Relaxed structures: LiMnAs

Films of LiMnAs with (100) faces were cut to different thicknesses. Each has the bulk's composition, and bare surfaces. The in-plane lattice was held at the bulk's, and all atoms relaxed.

LiMnAs (P4/nmm), spin-polarized, not the ground state, relaxed in PBEsol (GPAW):
{"group": "P4/nmm", "origin": 2, "cell": {"a": 3.83, "c": 6.171}, "sites": [["As", "2c", 0.25, 0.25, 0.7727], ["Li", "2b", 0.25, 0.75, 0.5], ["Mn", "2a", 0.25, 0.75, 0]]}

The (100) surface of LiMnAs (P4/nmm), 3.8 Å film, spin-polarized, not the ground state, relaxed in PBEsol (GPAW):
6
Lattice="3.83 0 0 0 6.1708 0 0 0 14.9121" pbc="T T F"
Li 0 3.173 6.306
As 1.915 1.486 6.459
Mn 0 0.199 6.672
Mn 1.915 5.971 8.24
As 0 4.685 8.453
Li 1.915 2.998 8.606

The (100) surface of LiMnAs (P4/nmm), 5.7 Å film, spin-polarized, not the ground state, relaxed in PBEsol (GPAW):
9
Lattice="3.83 0 0 0 6.1708 0 0 0 16.8242" pbc="T T F"
Li 0 3.09 6.238
As 1.915 1.385 6.359
Mn 0 0.198 6.845
Mn 1.915 0.011 8.412
Li 1.915 2.88 8.412
As 0 4.597 8.412
Mn 0 0.198 9.979
As 1.915 1.385 10.465
Li 0 3.09 10.586

The (100) surface of LiMnAs (P4/nmm), 7.6 Å film, spin-polarized, not the ground state, relaxed in PBEsol (GPAW):
12
Lattice="3.83 0 0 0 6.1708 0 0 0 18.7363" pbc="T T F"
Li 0 3.147 6.224
As 1.915 1.473 6.4
Mn 0 0.233 6.75
Mn 1.915 0.051 8.431
Li 1.915 3.038 8.361
As 0 4.733 8.408
As 1.915 1.438 10.328
Mn 0 6.12 10.306
Li 0 3.133 10.375
Mn 1.915 5.938 11.986
As 0 4.698 12.336
Li 1.915 3.024 12.512

The (100) surface of LiMnAs (P4/nmm), 9.6 Å film, spin-polarized, not the ground state, relaxed in PBEsol (GPAW):
15
Lattice="3.83 0 0 0 6.1708 0 0 0 20.6484" pbc="T T F"
Li 0 3.108 6.234
As 1.915 1.416 6.385
Mn 0 0.201 6.778
Li 1.915 2.991 8.344
As 0 4.691 8.441
Mn 1.915 6.157 8.43
As 1.915 1.385 10.324
Li 0 3.032 10.324
Mn 0 6.143 10.324
As 0 4.691 12.207
Mn 1.915 6.157 12.218
Li 1.915 2.991 12.304
Mn 0 0.201 13.87
As 1.915 1.416 14.263
Li 0 3.108 14.415
